Relaxed structures: BP

In BP, one P atom in 18 was replaced by Si, As or Te. All runs used one cell of 36 atoms, in which the atoms and the lattice relaxed.

As substituting for P in BP (P63mc), 1 in 18, relaxed in PBE (GPAW):
{"group": "R3m", "cell": {"a": 9.632, "c": 15.969}, "sites": [["As", "3a", 0, 0, 0.8201], ["B", "3a", 0, 0, 0.278], ["B", "3a", 0, 0, 0.6115], ["B", "3a", 0, 0, 0.9494], ["B", "9b", 0.103, 0.5515, 0.4427], ["B", "9b", 0.1104, 0.5552, 0.7784], ["B", "9b", 0.1108, 0.5554, 0.1111], ["B", "18c", 0.0001, 0.3338, 0.6108], ["P", "3a", 0, 0, 0.1533], ["P", "3a", 0, 0, 0.4864], ["P", "9b", 0.1098, 0.5549, 0.3189], ["P", "9b", 0.1103, 0.5552, 0.6541], ["P", "9b", 0.111, 0.5555, 0.9864], ["P", "18c", 0.0005, 0.3345, 0.8196]]}

Te substituting for P in BP (P63mc), 1 in 18, relaxed in PBE (GPAW):
{"group": "R3m", "cell": {"a": 9.706, "c": 15.975}, "sites": [["B", "3a", 0, 0, 0.2784], ["B", "3a", 0, 0, 0.6124], ["B", "3a", 0, 0, 0.9572], ["B", "9b", 0.0869, 0.5434, 0.4398], ["B", "9b", 0.1102, 0.5551, 0.7791], ["B", "9b", 0.1107, 0.5553, 0.1113], ["B", "18c", 0.0012, 0.3335, 0.944], ["P", "3a", 0, 0, 0.1535], ["P", "3a", 0, 0, 0.4867], ["P", "9b", 0.1072, 0.5536, 0.3171], ["P", "9b", 0.108, 0.554, 0.6552], ["P", "9b", 0.111, 0.222, 0.3197], ["P", "18c", 0.0002, 0.3366, 0.8196], ["Te", "3a", 0, 0, 0.8194]]}
